Crystal record: InLiZnS2 (I-4m2)

InLiZnS2 was modelled from KLiZnS2 (I-4m2) by replacing K by In.

The geometry is from PBEsol (VASP, 520 eV cutoff) under symmetry constraints. Single-point runs followed with the hybrid HSE06@PBE (GPAW). Values from the machine-learned potential PET-OMat-S follow a separate relaxation.

Computing times, on virtual CPUs of a shared server
Method | k-points | One run
PBEsol (VASP) | 7×7×7 | not given
HSE06@PBE (GPAW) | 4×4×4 | 3.3 min on 2 CPUs
PET-OMat-S | n/a | under 1 s on 1 CPU
One run is the wall time to compute the 5-atom cell from scratch, at fixed geometry with those k-points, plus any analysis of its bands, orbitals and charges, which differs between methods.

A machine-learned potential finds that this structure, once disturbed, distorts and gains at least 7 meV per atom. The formation energy's elemental references include the S8 molecule.

The crystal is tetragonal (I-4m2). Its primitive cell in JSON:
{"lattice_angstrom": [[-3.8901, 0.0, 0.0], [0.0, 3.8901, 0.0], [1.9451, -1.9451, -6.4645]], "species": ["Li", "S", "S", "In", "Zn"], "fractional": [[0.75, 0.25, 0.5], [0.3552, 0.3552, 0.7104], [0.6448, 0.6448, 0.2896], [0.0, 0.0, 0.0], [0.25, 0.75, 0.5]]}

Band gap (eV): PBEsol gives 1.38, HSE06@PBE gives 2.12
Formation energy (eV/atom): PBEsol gives −0.714, PET-OMat-S gives −0.739
Volume per atom (Å³): PBEsol gives 19.57, PET-OMat-S gives 20.93
Harmonic-mean electron mass (m_e): PBEsol gives 0.287
Harmonic-mean hole mass (m_e): PBEsol gives 0.49
Mean electronic permittivity: PBEsol gives 8.57
Highest TO phonon at Γ (cm⁻¹): PBEsol gives 436, PET-OMat-S gives 411

In PBEsol the gap is direct; the valence edge is mainly S p; the conduction edge is mainly In p and S s.

At 0 K, PBEsol finds it unstable, with imaginary vibration at the zone centre (down to 29i cm⁻¹).